MgAgZnGe (F-43m)

MgAgZnGe was built from MgAgHgSn (F-43m; itself made from Mg2IrAg by substitution) by replacing Hg by Zn, then replacing Sn by Ge.

We optimised the atoms and lattice with plane-wave PBEsol in GPAW, keeping the symmetry. For comparison we relaxed it with the machine-learned potential SevenNet-l3i5.

Computing times, on virtual CPUs of a shared server
Method | k-points | One run
PBEsol (GPAW) | 9×9×9 | 29 s on 2 CPUs
SevenNet-l3i5 | n/a | under 1 s on 1 CPU
One run is the wall time to compute the 4-atom cell from scratch, at fixed geometry with those k-points, plus any analysis of its bands, orbitals and charges, which differs between methods.

A machine-learned potential finds that this structure, once disturbed, distorts and gains at least 94 meV per atom. The density of states is a broadened average over interpolated bands, and can be 20% or more from the value at the Fermi level itself. The Fermi velocity is from interpolated bands, which at times puts it 10 to 20% too low.

Formation energy (eV/atom): PBEsol gives 0.057, SevenNet-l3i5 gives 0.021
Volume per atom (Å³): PBEsol gives 17.32, SevenNet-l3i5 gives 18.36
Density of states at E_F (states/eV per atom): PBEsol gives 0.46
Mean Fermi velocity (10⁵ m/s): PBEsol gives 9.8

It has no band gap in PBEsol.

At 0 K, SevenNet-l3i5 finds it unstable against strain. In PBEsol it is unstable against its elements.

data_MgAgZnGe
_symmetry_space_group_name_H-M 'F-43m'
_symmetry_Int_Tables_number 216
_cell_length_a 6.52
_cell_length_b 6.52
_cell_length_c 6.52
_cell_angle_alpha 90
_cell_angle_beta 90
_cell_angle_gamma 90
loop_
_atom_site_label
_atom_site_fract_x
_atom_site_fract_y
_atom_site_fract_z
Mg1 0.25 0.25 0.25
Ag1 0 0 0.5
Ge1 0.25 0.25 0.75
Zn1 0 0 0